Relaxed structures: Mg2PtAg

In Mg2PtAg, every Pt atom was replaced by Co, Ni or Pd. Each began in the structure of Mg2PtAg, and the atoms and the lattice relaxed within its symmetry.

Mg2PtAg (P4/mmm), relaxed in r2SCAN (VASP):
{"group": "P4/mmm", "cell": {"a": 3.076, "c": 7.069}, "sites": [["Ag", "1d", 0.5, 0.5, 0.5], ["Mg", "2g", 0, 0, 0.2299], ["Pt", "1c", 0.5, 0.5, 0]]}

Mg2PtAg (P4/mmm), relaxed in LDA (Quantum ESPRESSO):
{"group": "P4/mmm", "cell": {"a": 3.013, "c": 7.005}, "sites": [["Ag", "1d", 0.5, 0.5, 0.5], ["Mg", "2g", 0, 0, 0.2334], ["Pt", "1c", 0.5, 0.5, 0]]}

Mg2PtAg (P4/mmm), relaxed in SCAN+rVV10 (VASP):
{"group": "P4/mmm", "cell": {"a": 3.005, "c": 7.142}, "sites": [["Ag", "1d", 0.5, 0.5, 0.5], ["Mg", "2g", 0, 0, 0.2294], ["Pt", "1c", 0.5, 0.5, 0]]}

Mg2PtAg (P4/mmm), relaxed in HSE06 (VASP):
{"group": "P4/mmm", "cell": {"a": 3.085, "c": 7.135}, "sites": [["Ag", "1d", 0.5, 0.5, 0.5], ["Mg", "2g", 0, 0, 0.2272], ["Pt", "1c", 0.5, 0.5, 0]]}

Mg2CoAg (P4/mmm), relaxed in r2SCAN (VASP) (doubtful: a missing or small moment may come from starting with too little spin, or none):
{"group": "P4/mmm", "cell": {"a": 3.125, "c": 6.358}, "sites": [["Ag", "1d", 0.5, 0.5, 0.5], ["Co", "1c", 0.5, 0.5, 0], ["Mg", "2g", 0, 0, 0.2206]]}

Mg2CoAg (P4/mmm), relaxed in PBEsol (VASP):
{"group": "P4/mmm", "cell": {"a": 3.08, "c": 6.502}, "sites": [["Ag", "1d", 0.5, 0.5, 0.5], ["Co", "1c", 0.5, 0.5, 0], ["Mg", "2g", 0, 0, 0.2206]]}

Mg2CoAg (P4/mmm), relaxed in LDA (Quantum ESPRESSO):
{"group": "P4/mmm", "cell": {"a": 3.039, "c": 6.373}, "sites": [["Ag", "1d", 0.5, 0.5, 0.5], ["Co", "1c", 0.5, 0.5, 0], ["Mg", "2g", 0, 0, 0.2207]]}

Mg2CoAg (P4/mmm), relaxed in SCAN+rVV10 (VASP) (doubtful: a missing or small moment may come from starting with too little spin, or none):
{"group": "P4/mmm", "cell": {"a": 3.128, "c": 6.189}, "sites": [["Ag", "1d", 0.5, 0.5, 0.5], ["Co", "1c", 0.5, 0.5, 0], ["Mg", "2g", 0, 0, 0.2244]]}

Mg2CoAg (P4/mmm), relaxed in LAK (VASP):
{"group": "P4/mmm", "cell": {"a": 3.169, "c": 6.484}, "sites": [["Ag", "1d", 0.5, 0.5, 0.5], ["Co", "1c", 0.5, 0.5, 0], ["Mg", "2g", 0, 0, 0.2161]]}

Mg2NiAg (P4/mmm), relaxed in r2SCAN (VASP):
{"group": "P4/mmm", "cell": {"a": 3.052, "c": 6.793}, "sites": [["Ag", "1d", 0.5, 0.5, 0.5], ["Mg", "2g", 0, 0, 0.2207], ["Ni", "1c", 0.5, 0.5, 0]]}

Mg2NiAg (P4/mmm), relaxed in PBEsol (VASP):
{"group": "P4/mmm", "cell": {"a": 3.043, "c": 6.773}, "sites": [["Ag", "1d", 0.5, 0.5, 0.5], ["Mg", "2g", 0, 0, 0.2221], ["Ni", "1c", 0.5, 0.5, 0]]}

Mg2NiAg (P4/mmm), relaxed in LDA (Quantum ESPRESSO):
{"group": "P4/mmm", "cell": {"a": 2.995, "c": 6.682}, "sites": [["Ag", "1d", 0.5, 0.5, 0.5], ["Mg", "2g", 0, 0, 0.222], ["Ni", "1c", 0.5, 0.5, 0]]}

Mg2NiAg (P4/mmm), relaxed in SCAN+rVV10 (VASP):
{"group": "P4/mmm", "cell": {"a": 3.014, "c": 6.767}, "sites": [["Ag", "1d", 0.5, 0.5, 0.5], ["Mg", "2g", 0, 0, 0.2224], ["Ni", "1c", 0.5, 0.5, 0]]}

Mg2PdAg (P4/mmm), relaxed in r2SCAN (VASP):
{"group": "P4/mmm", "cell": {"a": 3.207, "c": 6.546}, "sites": [["Ag", "1d", 0.5, 0.5, 0.5], ["Mg", "2g", 0, 0, 0.2337], ["Pd", "1c", 0.5, 0.5, 0]]}

Mg2PdAg (P4/mmm), relaxed in PBEsol (VASP):
{"group": "P4/mmm", "cell": {"a": 3.196, "c": 6.509}, "sites": [["Ag", "1d", 0.5, 0.5, 0.5], ["Mg", "2g", 0, 0, 0.2348], ["Pd", "1c", 0.5, 0.5, 0]]}

Mg2PdAg (P4/mmm), relaxed in LDA (Quantum ESPRESSO):
{"group": "P4/mmm", "cell": {"a": 3.151, "c": 6.42}, "sites": [["Ag", "1d", 0.5, 0.5, 0.5], ["Mg", "2g", 0, 0, 0.2355], ["Pd", "1c", 0.5, 0.5, 0]]}

Mg2PdAg (P4/mmm), relaxed in SCAN+rVV10 (VASP):
{"group": "P4/mmm", "cell": {"a": 3.172, "c": 6.489}, "sites": [["Ag", "1d", 0.5, 0.5, 0.5], ["Mg", "2g", 0, 0, 0.2342], ["Pd", "1c", 0.5, 0.5, 0]]}

Mg2CoAg (P4/mmm), held on the lattice of Mg2PtAg, spin-polarized, relaxed in r2SCAN (VASP):
{"group": "P4/mmm", "cell": {"a": 3.077, "c": 7.062}, "sites": [["Ag", "1d", 0.5, 0.5, 0.5], ["Co", "1c", 0.5, 0.5, 0], ["Mg", "2g", 0, 0, 0.2351]]}

Mg2CoAg (P4/mmm), held on the lattice of Mg2PtAg, spin-polarized, relaxed in PBEsol (VASP):
{"group": "P4/mmm", "cell": {"a": 3.054, "c": 7.088}, "sites": [["Ag", "1d", 0.5, 0.5, 0.5], ["Co", "1c", 0.5, 0.5, 0], ["Mg", "2g", 0, 0, 0.2163]]}

Mg2CoAg (P4/mmm), held on the lattice of Mg2PtAg, spin-polarized, relaxed in LDA (Quantum ESPRESSO):
{"group": "P4/mmm", "cell": {"a": 3.013, "c": 7.006}, "sites": [["Ag", "1d", 0.5, 0.5, 0.5], ["Co", "1c", 0.5, 0.5, 0], ["Mg", "2g", 0, 0, 0.2155]]}

Mg2CoAg (P4/mmm), held on the lattice of Mg2PtAg, spin-polarized, relaxed in SCAN+rVV10 (VASP):
{"group": "P4/mmm", "cell": {"a": 3.005, "c": 7.141}, "sites": [["Ag", "1d", 0.5, 0.5, 0.5], ["Co", "1c", 0.5, 0.5, 0], ["Mg", "2g", 0, 0, 0.2365]]}
